Crystal record: VCrW6 (Pmmm)

This crystal was modelled from VW3 (Immm) by making a 1 + 1 superlattice of V and Cr (001) planes ({110} on the underlying cubic axes).

How was it computed?
We optimised the atoms and lattice with plane-wave r2SCAN in VASP, keeping the symmetry. We then ran AM05 (VASP) on the result. For comparison we relaxed it with PBEsol (GPAW) and the machine-learned potential SevenNet-0.

Computing times, on virtual CPUs of a shared Intel Xeon server
Method | k-points | One run
r2SCAN (VASP) | 11×8×4 | not given
r2SCAN (GPAW) | 11×8×4 | 5.3 min on 8 CPUs
PBEsol (GPAW) | 11×8×4 | 2.9 min on 8 CPUs
AM05 (VASP) | 11×8×4 | not given
OFR2 (VASP) | 11×8×4 | not given
rSCAN (VASP) | 11×8×4 | not given
SevenNet-0 | n/a | under 1 s on 1 CPU
PBEsol+DMFT (w2dynamics) | 12×8×4 | not given
One run is the wall time to compute the 8-atom cell from scratch, at fixed geometry with those k-points, plus any analysis of its bands, orbitals and charges, which differs between methods. DMFT's k-points and times are for primitive cells, which can have fewer atoms, and one run covers its bands and all the iterations of its loop.

The properties listed below are for a state with no moment on Cr. The density of states is a broadened average over interpolated bands, and can be 20% or more from the value at the Fermi level itself.

Where are the atoms?
The crystal is orthorhombic (Pmmm). Its primitive cell in POSCAR format:
VCrW6
1.0
3.1185 0 0
0 4.4115 0
0 0 8.7744
Cr V W
1 1 6
Direct
0 0 0
0.5 0.5 0.5
0.5 0.5 0
0 0 0.5
0 0.5 0.2499
0.5 0 0.7547
0.5 0 0.2453
0 0.5 0.7501

What does the calculation predict?
Property | Method and value
Formation energy (eV/atom) | r2SCAN gives 0.018, SevenNet-0 gives −0.102
Volume per atom (Å³) | r2SCAN gives 15.09, PBEsol gives 14.85, SevenNet-0 gives 15.41
Bulk modulus (GPa) | SevenNet-0 gives 291
Density of states within 0.4 eV of E_F (states/eV per atom) | r2SCAN gives 0.44, PBEsol gives 0.50, AM05 gives 0.50

It has no band gap in r2SCAN, and the states at the Fermi level are mainly W d and Cr d. Dynamical mean-field theory (PBEsol+DMFT in w2dynamics; U = 4.5 eV and J = 0.7 eV on Cr d; U = 4.9 eV and J = 0.64 eV on V d) describes the paramagnet at 600 K. Such results depend on U and J. The paramagnet is a Fermi liquid. It has a mass enhancement of 1.1 and no large unscreened d moment.

What is known of its stability?
At 0 K, SevenNet-0 finds no imaginary vibration in a supercell of 64 atoms.